Relaxed structures: ZrNbN2

A uniaxial stress strained ZrNbN2 along [001]. Positive strain is tensile. The atoms and the rest of the lattice relaxed, so that the only stress is the imposed one.

ZrNbN2 (P4/mmm), -1% uniaxial strain along [001], relaxed in PBEsol (VASP):
{"group": "P4/mmm", "cell": {"a": 3.162, "c": 4.425}, "sites": [["N", "1a", 0, 0, 0], ["N", "1d", 0.5, 0.5, 0.5], ["Nb", "1c", 0.5, 0.5, 0], ["Zr", "1b", 0, 0, 0.5]]}

ZrNbN2 (P4/mmm), -1% uniaxial strain along [001], relaxed in rev-vdW-DF2 (CP2K):
{"group": "P4/mmm", "cell": {"a": 3.182, "c": 4.454}, "sites": [["N", "1a", 0, 0, 0], ["N", "1d", 0.5, 0.5, 0.5], ["Nb", "1c", 0.5, 0.5, 0], ["Zr", "1b", 0, 0, 0.5]]}

ZrNbN2 (P4/mmm), +1% uniaxial strain along [001], relaxed in PBEsol (VASP):
{"group": "P4/mmm", "cell": {"a": 3.151, "c": 4.515}, "sites": [["N", "1a", 0, 0, 0], ["N", "1d", 0.5, 0.5, 0.5], ["Nb", "1c", 0.5, 0.5, 0], ["Zr", "1b", 0, 0, 0.5]]}

ZrNbN2 (P4/mmm), +1% uniaxial strain along [001], relaxed in rev-vdW-DF2 (CP2K):
{"group": "P4/mmm", "cell": {"a": 3.171, "c": 4.544}, "sites": [["N", "1a", 0, 0, 0], ["N", "1d", 0.5, 0.5, 0.5], ["Nb", "1c", 0.5, 0.5, 0], ["Zr", "1b", 0, 0, 0.5]]}

ZrNbN2 (P4/mmm), +2% uniaxial strain along [001], relaxed in PBEsol (VASP):
{"group": "P4/mmm", "cell": {"a": 3.146, "c": 4.559}, "sites": [["N", "1a", 0, 0, 0], ["N", "1d", 0.5, 0.5, 0.5], ["Nb", "1c", 0.5, 0.5, 0], ["Zr", "1b", 0, 0, 0.5]]}

ZrNbN2 (P4/mmm), +2% uniaxial strain along [001], relaxed in rev-vdW-DF2 (CP2K):
{"group": "P4/mmm", "cell": {"a": 3.166, "c": 4.589}, "sites": [["N", "1a", 0, 0, 0], ["N", "1d", 0.5, 0.5, 0.5], ["Nb", "1c", 0.5, 0.5, 0], ["Zr", "1b", 0, 0, 0.5]]}

ZrNbN2 (P4/mmm), +2% uniaxial strain along [001], other dimensions held, relaxed in PBEsol (VASP):
{"group": "P4/mmm", "cell": {"a": 3.156, "c": 4.559}, "sites": [["N", "1a", 0, 0, 0], ["N", "1d", 0.5, 0.5, 0.5], ["Nb", "1c", 0.5, 0.5, 0], ["Zr", "1b", 0, 0, 0.5]]}

ZrNbN2 (P4/mmm), +2% uniaxial strain along [001], other dimensions held, relaxed in rev-vdW-DF2 (CP2K):
{"group": "P4/mmm", "cell": {"a": 3.176, "c": 4.589}, "sites": [["N", "1a", 0, 0, 0], ["N", "1d", 0.5, 0.5, 0.5], ["Nb", "1c", 0.5, 0.5, 0], ["Zr", "1b", 0, 0, 0.5]]}
